Relaxed structures: Hf3TiSe8

Hydrostatic pressure was applied to Hf3TiSe8. The atoms and the lattice relaxed at each pressure.

Hf3TiSe8 (R-3m), at 1.5 GPa, relaxed in r2SCAN+D3(BJ) (VASP):
{"group": "R-3m", "cell": {"a": 7.348, "c": 18.409}, "sites": [["Hf", "9d", 0, 0.5, 0.5], ["Se", "6c", 0, 0, 0.2521], ["Se", "18h", 0.0089, 0.5044, 0.2502], ["Ti", "3b", 0, 0, 0.5]]}

Hf3TiSe8 (R-3m), at 1.5 GPa, relaxed in rev-vdW-DF2 (VASP):
{"group": "R-3m", "cell": {"a": 7.31, "c": 18.429}, "sites": [["Hf", "9d", 0, 0.5, 0.5], ["Se", "6c", 0, 0, 0.254], ["Se", "18h", 0.0091, 0.5046, 0.2518], ["Ti", "3b", 0, 0, 0.5]]}

Hf3TiSe8 (R-3m), at 3 GPa, relaxed in r2SCAN+D3(BJ) (VASP):
{"group": "R-3m", "cell": {"a": 7.299, "c": 18.082}, "sites": [["Hf", "9e", 0, 0.5, 0], ["Se", "6c", 0, 0, 0.2462], ["Se", "18h", 0.0089, 0.5045, 0.7519], ["Ti", "3a", 0, 0, 0]]}

Hf3TiSe8 (R-3m), at 3 GPa, relaxed in rev-vdW-DF2 (VASP):
{"group": "R-3m", "cell": {"a": 7.257, "c": 18.096}, "sites": [["Hf", "9e", 0, 0.5, 0], ["Se", "6c", 0, 0, 0.2442], ["Se", "18h", 0.0092, 0.5046, 0.7536], ["Ti", "3a", 0, 0, 0]]}

Hf3TiSe8 (R-3m), at 4.5 GPa, relaxed in r2SCAN+D3(BJ) (VASP):
{"group": "R-3m", "cell": {"a": 7.254, "c": 17.835}, "sites": [["Hf", "9d", 0, 0.5, 0.5], ["Se", "6c", 0, 0, 0.2552], ["Se", "18h", 0.009, 0.5045, 0.2533], ["Ti", "3b", 0, 0, 0.5]]}

Hf3TiSe8 (R-3m), at 4.5 GPa, relaxed in rev-vdW-DF2 (VASP):
{"group": "R-3m", "cell": {"a": 7.21, "c": 17.854}, "sites": [["Hf", "9d", 0, 0.5, 0.5], ["Se", "6c", 0, 0, 0.2572], ["Se", "18h", 0.0093, 0.5046, 0.255], ["Ti", "3b", 0, 0, 0.5]]}

Hf3TiSe8 (R-3m), at 6 GPa, relaxed in r2SCAN+D3(BJ) (VASP):
{"group": "R-3m", "cell": {"a": 7.21, "c": 17.639}, "sites": [["Hf", "9d", 0, 0.5, 0.5], ["Se", "6c", 0, 0, 0.2563], ["Se", "18h", 0.009, 0.5045, 0.2544], ["Ti", "3b", 0, 0, 0.5]]}

Hf3TiSe8 (R-3m), at 6 GPa, relaxed in rev-vdW-DF2 (VASP):
{"group": "R-3m", "cell": {"a": 7.166, "c": 17.672}, "sites": [["Hf", "9e", 0, 0.5, 0], ["Se", "6c", 0, 0, 0.2417], ["Se", "18h", 0.0093, 0.5047, 0.756], ["Ti", "3a", 0, 0, 0]]}
